Relaxed structures: SiC

Films of SiC with (110) faces were cut to different thicknesses. Hydrogen caps every broken bond. The in-plane lattice was held at the bulk's, and all atoms relaxed.

The (110) surface of SiC (F-43m), 9.2 Å film, hydrogen-capped, relaxed in PBEsol (GPAW):
16
Lattice="3.0861 0 0 0 4.3645 0 0 0 23.1064" pbc="T T F"
H 1.543 1.345 6.457
H 0 3.89 6.814
Si 1.543 2.196 7.706
C 0 3.255 7.723
Si 0 0.008 9.24
C 1.543 1.095 9.235
Si 1.543 2.188 10.78
C 0 3.279 10.783
Si 0 0.006 12.326
C 1.543 1.097 12.324
Si 1.543 2.19 13.866
C 0 3.277 13.871
Si 0 0.014 15.401
C 1.543 1.072 15.383
H 1.543 1.708 16.292
H 0 3.527 16.649

The (110) surface of SiC (F-43m), 12.3 Å film, hydrogen-capped, relaxed in PBEsol (GPAW):
20
Lattice="3.0861 0 0 0 4.3645 0 0 0 26.1888" pbc="T T F"
H 1.543 1.344 6.454
H 0 3.889 6.811
Si 1.543 2.195 7.703
C 0 3.254 7.72
Si 0 0.007 9.237
C 1.543 1.094 9.232
Si 1.543 2.187 10.778
C 0 3.278 10.779
Si 0 0.003 12.323
C 1.543 1.095 12.321
Si 1.543 2.186 13.866
C 0 3.277 13.868
Si 0 0.005 15.411
C 1.543 1.096 15.41
Si 1.543 2.19 16.952
C 0 3.277 16.956
Si 0 0.013 18.486
C 1.543 1.072 18.469
H 1.543 1.706 19.378
H 0 3.526 19.734

The (110) surface of SiC (F-43m), 15.4 Å film, hydrogen-capped, relaxed in PBEsol (GPAW):
24
Lattice="3.0861 0 0 0 4.3645 0 0 0 29.2712" pbc="T T F"
H 1.543 1.343 6.451
H 0 3.888 6.807
Si 1.543 2.195 7.7
C 0 3.253 7.717
Si 0 0.007 9.233
C 1.543 1.094 9.229
Si 1.543 2.187 10.774
C 0 3.277 10.775
Si 0 0.003 12.32
C 1.543 1.094 12.318
Si 1.543 2.185 13.863
C 0 3.277 13.864
Si 0 0.003 15.408
C 1.543 1.094 15.407
Si 1.543 2.185 16.952
C 0 3.277 16.953
Si 0 0.004 18.497
C 1.543 1.095 18.496
Si 1.543 2.189 20.038
C 0 3.276 20.042
Si 0 0.013 21.571
C 1.543 1.071 21.555
H 1.543 1.706 22.464
H 0 3.525 22.82
